Computed properties of RuPt6Ag3 (P3m1)

RuPt6Ag3 was derived from RuCo6Ag3 (P3m1; itself made from Co by substitution) by replacing Co by Pt.

Our DFT code relaxed the cell in r2SCAN, with our DFT code's soft PAW datasets, plane waves to 500 eV, Gaussian smearing of 0.1 eV. That geometry also served for the hybrid HSE06 (our DFT code). A copy was also relaxed with PBEsol (our DFT code) and the machine-learned potential MACE-MPA-0.

Computing times, on virtual CPUs of a shared AMD EPYC server
Method | k-points | One run
r2SCAN (our DFT code) | 13×13×2 | 2.1 min on 1 CPU
r2SCAN (VASP) | 13×13×2 | not given
PBEsol (our DFT code) | 13×13×2 | 79 s on 1 CPU
r2SCAN (our DFT code, second run) | 13×13×2 | 91 s on 1 CPU
HSE06 (our DFT code) | 12×12×2 | 2 min on 8 CPUs
MACE-MPA-0 | n/a | under 1 s on 1 CPU
PBEsol+DMFT (w2dynamics) | 14×14×2 | not given
One run is the wall time to compute the 10-atom cell from scratch, at fixed geometry with those k-points, plus any analysis of its bands, orbitals and charges, which differs between methods. DMFT's k-points and times are for primitive cells, which can have fewer atoms, and one run covers its bands and all the iterations of its loop.

HSE06 tends to make a metal's bands too wide and its moments too large, so a GGA is often nearer to measurement. The density of states is a broadened average over interpolated bands, and can be 20% or more from the value at the Fermi level itself.

The crystal is trigonal (P3m1). Its primitive cell in POSCAR format:
RuPt6Ag3
1.0
2.3913 0 -1.3806
-2.3913 0 -1.3806
0 23.6299 0
Pt Ru Ag
6 1 3
Direct
0.6667 0.3333 0.1593
0.6667 0.3333 0.3441
0.3333 0.6667 0.4442
0.6667 0.3333 0.5449
0.6667 0.3333 0.7488
0.3333 0.6667 0.8509
0.3333 0.6667 0.2525
0.3333 0.6667 0.0558
0.3333 0.6667 0.647
0.6667 0.3333 0.9524

Method | Formation energy (eV/atom) | Volume per atom (Å³) | Bulk modulus (GPa) | Density of states at E_F (states/eV per atom)
r2SCAN | 0.027 | 15.60 | n/a | 0.93
HSE06 | n/a | n/a | n/a | 0.66
PBEsol | 0.037 | 15.27 | n/a | 1.02
MACE-MPA-0 | 0.032 | 16.04 | 181 | n/a

It has no band gap in r2SCAN, and the states at the Fermi level are mainly Pt d. It has none in HSE06 either. Dynamical mean-field theory (PBEsol+DMFT in w2dynamics; U = 4.7 eV and J = 0.62 eV on Ru d) describes the paramagnet at 600 K. Such results depend on U and J. The paramagnet is a Fermi liquid. It has a mass enhancement of 1.1 and no large unscreened d moment.

At 0 K, MACE-MPA-0 finds it unstable, with imaginary vibration in a supercell of 40 atoms (down to 44i cm⁻¹). In r2SCAN it is unstable against its elements.